TiAgSi2 (P4/nmm)

TiAgSi2 was built from ZrAuSi2 (P4/nmm; itself made from ZrCuSi2 by substitution) by replacing Au by Ag, then replacing Zr by Ti.

We optimised the atoms and lattice with plane-wave PBEsol in VASP, keeping the symmetry. For comparison we relaxed it with the machine-learned potential PET-OMAD-S.

Computing times, on virtual CPUs of a shared server
Method | k-points | One run
PBEsol (VASP) | 10×10×4 | 1.9 min on 1 CPU
PET-OMAD-S | n/a | under 1 s on 1 CPU
One run is the wall time to compute the 8-atom cell from scratch, at fixed geometry with those k-points, plus any analysis of its bands, orbitals and charges, which differs between methods.

The density of states is a broadened average over interpolated bands, and can be 20% or more from the value at the Fermi level itself.

The crystal is tetragonal (P4/nmm). Its primitive cell in fractional coordinates:
a, b, c = 3.673, 3.673, 8.842 Å; α, β, γ = 90°, 90°, 90°
Si 0 0.5 0.2187
Si 0.5 0 0.7813
Si 0.5 0.5 0.5
Si 0 0 0.5
Ti 0.5 0 0.2813
Ti 0 0.5 0.7187
Ag 0 0 0
Ag 0.5 0.5 0

Property | PBEsol | PET-OMAD-S
Formation energy (eV/atom) | −0.330 | −0.336
Volume per atom (Å³) | 14.91 | 14.84
Bulk modulus (GPa) | n/a | 129
Density of states at E_F (states/eV per atom) | 0.45 | n/a

It has no band gap in PBEsol.

At 0 K, PET-OMAD-S finds a vibration that is very soft or unstable.